Computed properties of Sn6S3Se2Te (C2/m)

This crystal was derived from Pb6S3Se2Te (C2/m; itself made from Pb2SSe by substitution) by replacing Pb by Sn.

The geometry is from PBEsol (VASP, 450 eV cutoff) under symmetry constraints. Values from the machine-learned potential PET-MAD-S 1.6 follow a separate relaxation.

Computing times, on virtual CPUs of a shared server
Method | k-points | One run
PBEsol (VASP) | 6×6×2 | 3.7 min on 2 CPUs
PET-MAD-S 1.6 | n/a | under 1 s on 1 CPU
One run is the wall time to compute the 12-atom cell from scratch, at fixed geometry with those k-points, plus any analysis of its bands, orbitals and charges, which differs between methods.

The formation energy's elemental references include the S8 molecule.

data_Sn6S3Se2Te
_symmetry_space_group_name_H-M 'C2/m'
_symmetry_Int_Tables_number 12
_cell_length_a 13.741
_cell_length_b 4.17
_cell_length_c 11.852
_cell_angle_alpha 90
_cell_angle_beta 114.83
_cell_angle_gamma 90
loop_
_atom_site_label
_atom_site_fract_x
_atom_site_fract_y
_atom_site_fract_z
S1 0.3425 0 0.1782
S2 0 0 0.5
Se1 0.3295 0 0.6684
Te1 0 0 0
Sn1 0.0006 0 0.7399
Sn2 0.6831 0 0.0916
Sn3 0.3389 0 0.4151

Property | PBEsol | PET-MAD-S 1.6
Formation energy (eV/atom) | −0.412 | −0.397
Volume per atom (Å³) | 25.68 | 27.47
Bulk modulus (GPa) | n/a | 36

At 0 K, PET-MAD-S 1.6 finds it unstable, with imaginary vibration at the zone centre (down to 53i cm⁻¹).